Crystal record: NiTlSe (C2/m)

This crystal was modelled from PtTlSe (C2/m) by replacing Pt by Ni.

We optimised the atoms and lattice with plane-wave r2SCAN in our DFT code, keeping the symmetry. We then ran the hybrid HSE06 (our DFT code) on the result. For comparison we relaxed it with PBEsol (our DFT code) and the machine-learned potential PET-OMat-S.

Computing times, on virtual CPUs of a shared AMD EPYC server
Method | k-points | One run
r2SCAN (our DFT code) | 11×11×6 | 2.2 min on 1 CPU
r2SCAN (GPAW) | 11×11×6 | not given
PBEsol (our DFT code) | 11×11×6 | 75 s on 1 CPU
OFR2 (VASP) | 11×11×6 | not given
r2SCAN (our DFT code, second run) | 11×11×6 | 48 s on 2 CPUs
HSE06 (our DFT code) | 9×9×5 | 68 s on 8 CPUs
PET-OMat-S | n/a | under 1 s on 1 CPU
PBEsol+DMFT (w2dynamics) | 10×6×10 | not given
One run is the wall time to compute the 6-atom cell from scratch, at fixed geometry with those k-points, plus any analysis of its bands, orbitals and charges, which differs between methods. DMFT's k-points and times are for primitive cells, which can have fewer atoms, and one run covers its bands and all the iterations of its loop.

The properties listed below are for a state with no moment on Ni. HSE06 tends to make a metal's bands too wide and its moments too large, so a GGA is often nearer to measurement. The density of states is a broadened average over interpolated bands, and can be 20% or more from the value at the Fermi level itself.

Property | Method and value
Formation energy (eV/atom) | r2SCAN gives −0.253, PBEsol gives −0.204, PET-OMat-S gives −0.223
Volume per atom (Å³) | r2SCAN gives 22.41, PBEsol gives 21.05, PET-OMat-S gives 23.21
Bulk modulus (GPa) | PET-OMat-S gives 25
Density of states at E_F (states/eV per atom) | r2SCAN gives 0.28, HSE06 gives 0.21, PBEsol gives 0.31
Highest phonon at Γ (cm⁻¹) | PBEsol gives 286, PET-OMat-S gives 282

It has no band gap in r2SCAN. It has none in HSE06 either. Local-orbital PBEsol in the program SIESTA disagrees on the formation energy, giving −0.064 eV/atom. Dynamical mean-field theory (PBEsol+DMFT in w2dynamics; U = 8.5 eV and J = 0.93 eV on Ni d; a static U of 3 eV on Se p) describes the paramagnet at 600 K. Such results depend on U and J, and some true Mott insulators stay metals. The paramagnet is a Fermi liquid. It has a mass enhancement of 1.3 and no large unscreened d moment.

At 0 K, PBEsol finds almost no stiffness against one strain.

{"space_group": "C2/m (No. 12)", "abc_angstrom": [12.607, 3.559, 6], "angles": [90, 92.63, 90], "sites": [["Se", "4i", 0.4087, 0, 0.1635], ["Ni", "2a", 0, 0, 0], ["Ni", "2d", 0, 0.5, 0.5], ["Tl", "4i", 0.1513, 0, 0.3535]]}